Relaxed structures: KNbO3

In KNbO3, one O atom in 24 (next to 2 Nb) was replaced by F, S or Se. All runs used one cell of 40 atoms, in which the atoms and the lattice relaxed.

KNbO3 (P4mm), relaxed in r2SCAN:
{"group": "P4mm", "cell": {"a": 3.976, "c": 4.107}, "sites": [["K", "1a", 0, 0, 0.999], ["Nb", "1b", 0.5, 0.5, 0.4818], ["O", "1b", 0.5, 0.5, 0.0326], ["O", "2c", 0, 0.5, 0.5258]]}

KNbO3 (P4mm), relaxed in r2SCAN+D3(BJ)-ATM:
{"group": "P4mm", "cell": {"a": 3.971, "c": 4.083}, "sites": [["K", "1a", 0, 0, 0.0003], ["Nb", "1b", 0.5, 0.5, 0.4835], ["O", "1b", 0.5, 0.5, 0.0303], ["O", "2c", 0, 0.5, 0.5254]]}

KNbO3 (P4mm), relaxed in CAM-B3LYP:
{"group": "P4mm", "cell": {"a": 3.959, "c": 4.138}, "sites": [["K", "1a", 0, 0, 0.9946], ["Nb", "1b", 0.5, 0.5, 0.4781], ["O", "1b", 0.5, 0.5, 0.039], ["O", "2c", 0, 0.5, 0.5266]]}

F substituting for O (next to 2 Nb) in KNbO3 (P4mm), 1 in 24, relaxed in r2SCAN (doubtful: the cells may differ in a second way, such as a distortion that only some of them made, so their differences needn't come from the stated change):
40
Lattice="0 0 7.956 7.9661 0 3.978 0 8.1643 3.978" pbc="T T T"
F 1.994 0.005 2.034
O 0.02 2.045 2.034
O 1.994 2.04 4.016
O 5.978 2.087 4.023
K 4.02 4.057 4.025
O 1.994 6.126 4.03
K 0.008 8.139 4.057
O 1.994 0.005 6.013
O 5.972 0.055 6.012
Nb 5.973 1.923 6.013
O 0.011 2.048 6.012
Nb 1.994 1.971 6.012
O 3.977 2.048 6.012
O 1.994 4.069 6.012
O 5.977 4.145 6.012
Nb 1.994 5.937 6.012
Nb 5.982 6.018 6.012
O 0.023 6.142 6.012
O 3.966 6.142 6.012
O 1.994 2.04 8.009
O 5.977 2.087 8.001
K 4.02 4.057 7.999
K 7.935 4.057 8.003
O 1.994 6.127 7.995
O 5.977 6.176 8.001
K 0.008 8.139 7.967
K 3.981 8.139 7.967
O 5.982 0.055 9.99
Nb 5.981 1.923 9.991
O 3.969 2.045 9.99
Nb 1.994 2.234 9.99
O 1.994 4.104 9.99
O 5.978 4.145 9.99
Nb 5.973 6.018 9.99
O 0.01 6.138 9.99
O 3.978 6.138 9.99
Nb 1.994 6.197 9.99
K 7.935 4.057 11.977
O 5.977 6.176 11.979
K 3.981 8.139 12.013

F substituting for O (next to 2 Nb) in KNbO3 (P4mm), 1 in 24, relaxed in PBEsol (doubtful: the cells may differ in a second way, such as a distortion that only some of them made, so their differences needn't come from the stated change):
40
Lattice="0 0.0003 7.9411 7.948 0.0001 3.9706 0 8.1166 3.9709" pbc="T T T"
F 1.99 0.005 2.03
O 0.019 2.03 2.03
O 1.99 2.028 4.007
O 5.964 2.073 4.016
K 4.012 4.036 4.017
O 1.99 6.093 4.023
K 0.001 8.094 4.044
O 1.99 0.005 6
O 5.959 0.043 6.001
Nb 5.961 1.927 5.998
O 0.011 2.035 6.001
Nb 1.99 1.965 6.004
O 3.969 2.035 6.001
O 1.99 4.042 6.001
O 5.963 4.107 6.001
Nb 1.99 5.91 6.004
Nb 5.967 5.995 5.998
O 0.022 6.106 6.001
O 3.958 6.106 6.001
O 1.99 2.027 7.994
O 5.964 2.073 7.987
K 4.013 4.036 7.985
K 7.915 4.036 7.988
O 1.99 6.093 7.978
O 5.964 6.137 7.987
K 0.002 8.094 7.958
K 3.978 8.094 7.958
O 5.968 0.043 9.972
Nb 5.967 1.927 9.969
O 3.96 2.031 9.972
Nb 1.99 2.213 9.974
O 1.99 4.084 9.972
O 5.965 4.107 9.972
Nb 5.96 5.995 9.969
O 0.01 6.1 9.972
O 3.97 6.1 9.972
Nb 1.99 6.156 9.974
K 7.915 4.036 11.955
O 5.964 6.137 11.957
K 3.978 8.094 11.985

F substituting for O (next to 2 Nb) in KNbO3 (P4mm), 1 in 24, relaxed in r2SCAN+D3(BJ)-ATM (doubtful: the cells may differ in a second way, such as a distortion that only some of them made, so their differences needn't come from the stated change):
40
Lattice="0 0.0002 7.9446 7.953 0.0001 3.9723 0 8.136 3.9725" pbc="T T T"
F 1.991 0.005 2.031
O 0.02 2.034 2.031
O 1.991 2.031 4.009
O 5.967 2.079 4.018
K 4.013 4.045 4.019
O 1.991 6.107 4.024
K 0.006 8.113 4.05
O 1.991 0.004 6.003
O 5.961 0.049 6.004
Nb 5.963 1.923 6.002
O 0.011 2.041 6.004
Nb 1.991 1.967 6.005
O 3.971 2.041 6.004
O 1.991 4.054 6.004
O 5.967 4.124 6.004
Nb 1.991 5.92 6.005
Nb 5.972 6.003 6.002
O 0.023 6.123 6.003
O 3.959 6.123 6.003
O 1.991 2.031 7.997
O 5.968 2.079 7.99
K 4.013 4.045 7.988
K 7.922 4.045 7.991
O 1.991 6.107 7.982
O 5.967 6.153 7.99
K 0.006 8.113 7.958
K 3.976 8.113 7.958
O 5.974 0.049 9.976
Nb 5.972 1.923 9.975
O 3.962 2.035 9.976
Nb 1.991 2.222 9.977
O 1.991 4.091 9.976
O 5.968 4.124 9.976
Nb 5.963 6.003 9.974
O 0.01 6.115 9.976
O 3.972 6.115 9.976
Nb 1.991 6.173 9.977
K 7.922 4.045 11.961
O 5.968 6.153 11.962
K 3.976 8.113 11.994

F substituting for O (next to 2 Nb) in KNbO3 (P4mm), 1 in 24, relaxed in HSE06 (doubtful: the cells may differ in a second way, such as a distortion that only some of them made, so their differences needn't come from the stated change):
40
Lattice="0 0.0004 7.9182 7.9324 0.0002 3.9591 0 8.1813 3.9595" pbc="T T T"
F 1.986 0.005 2.024
O 0.021 2.054 2.024
O 1.986 2.047 3.999
O 5.951 2.095 4.003
K 4.008 4.063 4.007
O 1.986 6.141 4.004
K 0.006 8.153 4.043
O 1.986 0.005 5.98
O 5.947 0.072 5.983
Nb 5.949 1.919 5.983
Nb 1.986 1.963 5.989
O 0.016 2.051 5.985
O 3.956 2.051 5.985
O 1.986 4.087 5.984
O 5.953 4.171 5.983
Nb 1.986 5.933 5.989
Nb 5.956 6.023 5.982
O 0.024 6.147 5.983
O 3.948 6.147 5.983
K 0.007 8.153 7.926
K 3.964 8.153 7.926
O 1.986 2.043 7.963
O 5.953 2.095 7.963
K 4.008 4.063 7.962
K 7.897 4.063 7.966
O 1.986 6.139 7.959
O 5.951 6.193 7.963
O 5.957 0.073 9.942
Nb 5.956 1.92 9.942
O 3.951 2.054 9.942
Nb 1.986 2.251 9.947
O 1.986 4.101 9.942
O 5.951 4.171 9.942
Nb 5.948 6.023 9.942
O 0.016 6.15 9.944
Nb 1.986 6.217 9.948
O 3.956 6.15 9.944
K 7.896 4.063 11.921
O 5.953 6.193 11.922
K 3.966 8.153 11.962

S substituting for O (next to 2 Nb) in KNbO3 (P4mm), 1 in 24, relaxed in r2SCAN:
{"group": "Fmm2", "cell": {"a": 15.861, "b": 16.382, "c": 8.271}, "sites": [["K", "8d", 0.1272, 0, 0.1207], ["K", "8d", 0.1326, 0, 0.6354], ["K", "16e", 0.1289, 0.2496, 0.6227], ["Nb", "8c", 0, 0.1217, 0.8646], ["Nb", "8c", 0, 0.1412, 0.36], ["Nb", "16e", 0.2486, 0.1257, 0.3649], ["O", "4a", 0, 0, 0.8855], ["O", "8b", 0.25, 0.25, 0.3831], ["O", "8c", 0, 0.1317, 0.6462], ["O", "8c", 0, 0.1339, 0.1395], ["O", "8c", 0, 0.244, 0.893], ["O", "8d", 0.2452, 0, 0.3837], ["O", "16e", 0.1255, 0.1231, 0.8894], ["O", "16e", 0.1257, 0.134, 0.3867], ["O", "16e", 0.2498, 0.1249, 0.642], ["S", "4a", 0, 0, 0.3992]]}

S substituting for O (next to 2 Nb) in KNbO3 (P4mm), 1 in 24, relaxed in PBEsol:
{"group": "Fmm2", "cell": {"a": 15.848, "b": 16.354, "c": 8.161}, "sites": [["K", "8d", 0.1272, 0, 0.1223], ["K", "8d", 0.1327, 0, 0.6359], ["K", "16e", 0.1288, 0.2497, 0.6239], ["Nb", "8c", 0, 0.1215, 0.866], ["Nb", "8c", 0, 0.1411, 0.3626], ["Nb", "16e", 0.2487, 0.1256, 0.3677], ["O", "4a", 0, 0, 0.8848], ["O", "8b", 0.25, 0.25, 0.3831], ["O", "8c", 0, 0.132, 0.6429], ["O", "8c", 0, 0.1333, 0.1373], ["O", "8c", 0, 0.2439, 0.8922], ["O", "8d", 0.2453, 0, 0.3837], ["O", "16e", 0.1254, 0.123, 0.8886], ["O", "16e", 0.1257, 0.1337, 0.3863], ["O", "16e", 0.2498, 0.1248, 0.6392], ["S", "4a", 0, 0, 0.3998]]}

S substituting for O (next to 2 Nb) in KNbO3 (P4mm), 1 in 24, relaxed in r2SCAN+D3(BJ)-ATM:
{"group": "Fmm2", "cell": {"a": 15.848, "b": 16.364, "c": 8.207}, "sites": [["K", "8d", 0.1273, 0, 0.1213], ["K", "8d", 0.1326, 0, 0.6359], ["K", "16e", 0.1288, 0.2496, 0.6236], ["Nb", "8c", 0, 0.1217, 0.8652], ["Nb", "8c", 0, 0.1411, 0.3612], ["Nb", "16e", 0.2486, 0.1256, 0.3663], ["O", "4a", 0, 0, 0.885], ["O", "8b", 0.25, 0.25, 0.3831], ["O", "8c", 0, 0.1319, 0.6445], ["O", "8c", 0, 0.1336, 0.1383], ["O", "8c", 0, 0.244, 0.8925], ["O", "8d", 0.2452, 0, 0.3837], ["O", "16e", 0.1255, 0.1231, 0.889], ["O", "16e", 0.1257, 0.1339, 0.3866], ["O", "16e", 0.2498, 0.1249, 0.6405], ["S", "4a", 0, 0, 0.3991]]}

S substituting for O (next to 2 Nb) in KNbO3 (P4mm), 1 in 24, relaxed in CAM-B3LYP:
{"group": "Fmm2", "cell": {"a": 15.77, "b": 16.311, "c": 8.399}, "sites": [["K", "8d", 0.127, 0, 0.1189], ["K", "8d", 0.1324, 0, 0.6328], ["K", "16e", 0.1292, 0.2494, 0.6192], ["Nb", "8c", 0, 0.1218, 0.8635], ["Nb", "8c", 0, 0.1416, 0.3564], ["Nb", "16e", 0.2486, 0.1256, 0.3616], ["O", "4a", 0, 0, 0.8876], ["O", "8b", 0.25, 0.25, 0.3828], ["O", "8c", 0, 0.1309, 0.652], ["O", "8c", 0, 0.1351, 0.1428], ["O", "8c", 0, 0.2441, 0.8944], ["O", "8d", 0.2452, 0, 0.3835], ["O", "16e", 0.1257, 0.1342, 0.3866], ["O", "16e", 0.1257, 0.123, 0.891], ["O", "16e", 0.2496, 0.1249, 0.6461], ["S", "4a", 0, 0, 0.3997]]}

S substituting for O (next to 2 Nb) in KNbO3 (P4mm), 1 in 24, relaxed in HSE06:
{"group": "Fmm2", "cell": {"a": 15.75, "b": 16.281, "c": 8.422}, "sites": [["K", "8d", 0.1267, 0, 0.1197], ["K", "8d", 0.1321, 0, 0.6328], ["K", "16e", 0.1292, 0.2493, 0.6196], ["Nb", "8c", 0, 0.1217, 0.8631], ["Nb", "8c", 0, 0.1415, 0.3558], ["Nb", "16e", 0.2487, 0.1256, 0.3611], ["O", "4a", 0, 0, 0.8878], ["O", "8b", 0.25, 0.25, 0.3826], ["O", "8c", 0, 0.1304, 0.6522], ["O", "8c", 0, 0.1349, 0.143], ["O", "8c", 0, 0.244, 0.8942], ["O", "8d", 0.2452, 0, 0.3834], ["O", "16e", 0.1256, 0.134, 0.3866], ["O", "16e", 0.1257, 0.1231, 0.8909], ["O", "16e", 0.2496, 0.1249, 0.6465], ["S", "4a", 0, 0, 0.3997]]}

Se substituting for O (next to 2 Nb) in KNbO3 (P4mm), 1 in 24, relaxed in r2SCAN:
{"group": "Fmm2", "cell": {"a": 15.854, "b": 16.495, "c": 8.306}, "sites": [["K", "8d", 0.1282, 0, 0.1316], ["K", "8d", 0.136, 0, 0.6083], ["K", "16e", 0.1296, 0.2493, 0.6284], ["Nb", "8c", 0, 0.1212, 0.3862], ["Nb", "8c", 0, 0.1445, 0.8928], ["Nb", "16e", 0.2482, 0.126, 0.8856], ["O", "4a", 0, 0, 0.3662], ["O", "8b", 0.25, 0.25, 0.3676], ["O", "8c", 0, 0.1336, 0.6022], ["O", "8c", 0, 0.1356, 0.1114], ["O", "8c", 0, 0.2426, 0.3561], ["O", "8d", 0.2438, 0, 0.8664], ["O", "16e", 0.1258, 0.1226, 0.3604], ["O", "16e", 0.1258, 0.1361, 0.8646], ["O", "16e", 0.2497, 0.125, 0.6075], ["Se", "4a", 0, 0, 0.8433]]}

Se substituting for O (next to 2 Nb) in KNbO3 (P4mm), 1 in 24, relaxed in PBEsol:
{"group": "Fmm2", "cell": {"a": 15.843, "b": 16.474, "c": 8.187}, "sites": [["K", "8d", 0.1279, 0, 0.88], ["K", "8d", 0.1365, 0, 0.3575], ["K", "16e", 0.1296, 0.2496, 0.3771], ["Nb", "8c", 0, 0.121, 0.1353], ["Nb", "8c", 0, 0.1444, 0.6401], ["Nb", "16e", 0.2482, 0.126, 0.6327], ["O", "4a", 0, 0, 0.1183], ["O", "8b", 0.25, 0.25, 0.1174], ["O", "8c", 0, 0.1341, 0.356], ["O", "8c", 0, 0.1346, 0.8634], ["O", "8c", 0, 0.2426, 0.107], ["O", "8d", 0.2439, 0, 0.6164], ["O", "16e", 0.1256, 0.1225, 0.1112], ["O", "16e", 0.1258, 0.1357, 0.615], ["O", "16e", 0.2497, 0.1249, 0.3602], ["Se", "4a", 0, 0, 0.591]]}

Se substituting for O (next to 2 Nb) in KNbO3 (P4mm), 1 in 24, relaxed in r2SCAN+D3(BJ)-ATM:
{"group": "Fmm2", "cell": {"a": 15.844, "b": 16.483, "c": 8.236}, "sites": [["K", "8d", 0.128, 0, 0.1188], ["K", "8d", 0.1364, 0, 0.6417], ["K", "16e", 0.1295, 0.2494, 0.6225], ["Nb", "8c", 0, 0.1212, 0.8641], ["Nb", "8c", 0, 0.1444, 0.3584], ["Nb", "16e", 0.2481, 0.126, 0.3659], ["O", "4a", 0, 0, 0.8825], ["O", "8b", 0.25, 0.25, 0.3827], ["O", "8c", 0, 0.1341, 0.6459], ["O", "8c", 0, 0.1351, 0.1376], ["O", "8c", 0, 0.2426, 0.8934], ["O", "8d", 0.2437, 0, 0.3833], ["O", "16e", 0.1257, 0.1226, 0.8893], ["O", "16e", 0.1258, 0.1361, 0.3854], ["O", "16e", 0.2497, 0.1251, 0.6413], ["Se", "4a", 0, 0, 0.4072]]}

Se substituting for O (next to 2 Nb) in KNbO3 (P4mm), 1 in 24, relaxed in CAM-B3LYP:
{"group": "Fmm2", "cell": {"a": 15.709, "b": 16.354, "c": 8.635}, "sites": [["K", "8d", 0.1284, 0, 0.1153], ["K", "8d", 0.1348, 0, 0.6381], ["K", "16e", 0.1301, 0.2485, 0.6145], ["Nb", "8c", 0, 0.1213, 0.8651], ["Nb", "8c", 0, 0.1449, 0.3479], ["Nb", "16e", 0.2483, 0.1259, 0.3581], ["O", "4a", 0, 0, 0.8917], ["O", "8b", 0.25, 0.25, 0.3819], ["O", "8c", 0, 0.1307, 0.6615], ["O", "8c", 0, 0.1378, 0.1417], ["O", "8c", 0, 0.243, 0.8967], ["O", "8d", 0.2434, 0, 0.3825], ["O", "16e", 0.1252, 0.1367, 0.3834], ["O", "16e", 0.1266, 0.1224, 0.8938], ["O", "16e", 0.2487, 0.125, 0.6502], ["Se", "4a", 0, 0, 0.4069]]}
